Relaxed structures: CdGeAs2

In CdGeAs2, one Cd atom in 8 was replaced by Mn, Fe or Sn. All runs used one cell of 32 atoms, in which the atoms and the lattice relaxed.

Mn substituting for Cd in CdGeAs2 (I-42d), 1 in 8, spin-polarized, relaxed in r2SCAN (VASP):
{"group": "I-4", "cell": {"a": 8.445, "c": 22.517}, "sites": [["As", "8g", 0.0134, 0.2356, 0.1869], ["As", "8g", 0.0137, 0.7372, 0.4364], ["As", "8g", 0.014, 0.7348, 0.938], ["As", "8g", 0.0171, 0.2422, 0.6908], ["Cd", "2a", 0, 0, 0], ["Cd", "2b", 0, 0, 0.5], ["Cd", "2c", 0, 0.5, 0.25], ["Cd", "8g", 0.2449, 0.7484, 0.6263], ["Ge", "4e", 0, 0, 0.2493], ["Ge", "4f", 0, 0.5, 0.0013], ["Ge", "8g", 0.2488, 0.7489, 0.8746], ["Mn", "2d", 0, 0.5, 0.75]]}

Mn substituting for Cd in CdGeAs2 (I-42d), 1 in 8, spin-polarized, relaxed in PBEsol (VASP):
{"group": "I-4", "cell": {"a": 8.395, "c": 22.528}, "sites": [["As", "8g", 0.0115, 0.2373, 0.1867], ["As", "8g", 0.0116, 0.7397, 0.4358], ["As", "8g", 0.012, 0.7361, 0.9382], ["As", "8g", 0.0163, 0.2467, 0.6921], ["Cd", "2a", 0, 0, 0], ["Cd", "2b", 0, 0, 0.5], ["Cd", "2c", 0, 0.5, 0.25], ["Cd", "8g", 0.2431, 0.7474, 0.6268], ["Ge", "4e", 0, 0, 0.249], ["Ge", "4f", 0, 0.5, 0.0019], ["Ge", "8g", 0.2481, 0.7483, 0.8745], ["Mn", "2d", 0, 0.5, 0.75]]}

Fe substituting for Cd in CdGeAs2 (I-42d), 1 in 8, spin-polarized, relaxed in r2SCAN (VASP):
{"group": "I-4", "cell": {"a": 8.419, "c": 22.495}, "sites": [["As", "8g", 0.0131, 0.7342, 0.9385], ["As", "8g", 0.0141, 0.2354, 0.1867], ["As", "8g", 0.0143, 0.739, 0.4353], ["As", "8g", 0.0157, 0.2486, 0.6928], ["Cd", "2a", 0, 0, 0], ["Cd", "2b", 0, 0, 0.5], ["Cd", "2c", 0, 0.5, 0.25], ["Cd", "8g", 0.2443, 0.7476, 0.6267], ["Fe", "2d", 0, 0.5, 0.75], ["Ge", "4e", 0, 0, 0.2492], ["Ge", "4f", 0, 0.5, 0.0025], ["Ge", "8g", 0.2462, 0.7467, 0.8741]]}

Fe substituting for Cd in CdGeAs2 (I-42d), 1 in 8, spin-polarized, relaxed in PBEsol (VASP):
{"group": "I-4", "cell": {"a": 8.355, "c": 22.568}, "sites": [["As", "8g", 0.0105, 0.7356, 0.9388], ["As", "8g", 0.0125, 0.7414, 0.4348], ["As", "8g", 0.0133, 0.2367, 0.1867], ["As", "8g", 0.0141, 0.2563, 0.694], ["Cd", "2a", 0, 0, 0], ["Cd", "2b", 0, 0, 0.5], ["Cd", "2c", 0, 0.5, 0.25], ["Cd", "8g", 0.2436, 0.7471, 0.6273], ["Fe", "2d", 0, 0.5, 0.75], ["Ge", "4e", 0, 0, 0.2497], ["Ge", "4f", 0, 0.5, 0.0031], ["Ge", "8g", 0.2449, 0.7453, 0.8741]]}

Sn substituting for Cd in CdGeAs2 (I-42d), 1 in 8, relaxed in r2SCAN (VASP):
{"group": "I-4", "cell": {"a": 8.524, "c": 22.704}, "sites": [["As", "8g", 0.0123, 0.2319, 0.6868], ["As", "8g", 0.0132, 0.735, 0.9388], ["As", "8g", 0.0141, 0.7376, 0.4368], ["As", "8g", 0.015, 0.237, 0.1871], ["Cd", "2a", 0, 0, 0], ["Cd", "2b", 0, 0, 0.5], ["Cd", "2c", 0, 0.5, 0.25], ["Cd", "8g", 0.2462, 0.7523, 0.1239], ["Ge", "4e", 0, 0, 0.2477], ["Ge", "4f", 0, 0.5, 0.0014], ["Ge", "8g", 0.247, 0.7515, 0.876], ["Sn", "2d", 0, 0.5, 0.75]]}

Sn substituting for Cd in CdGeAs2 (I-42d), 1 in 8, relaxed in PBEsol (VASP):
{"group": "I-4", "cell": {"a": 8.479, "c": 22.699}, "sites": [["As", "8g", 0.0108, 0.232, 0.6864], ["As", "8g", 0.0121, 0.7365, 0.9389], ["As", "8g", 0.0121, 0.7394, 0.4367], ["As", "8g", 0.0133, 0.239, 0.1871], ["Cd", "2a", 0, 0, 0], ["Cd", "2b", 0, 0, 0.5], ["Cd", "2c", 0, 0.5, 0.25], ["Cd", "8g", 0.2463, 0.7531, 0.124], ["Ge", "4e", 0, 0, 0.2475], ["Ge", "4f", 0, 0.5, 0.0016], ["Ge", "8g", 0.2473, 0.7518, 0.876], ["Sn", "2d", 0, 0.5, 0.75]]}
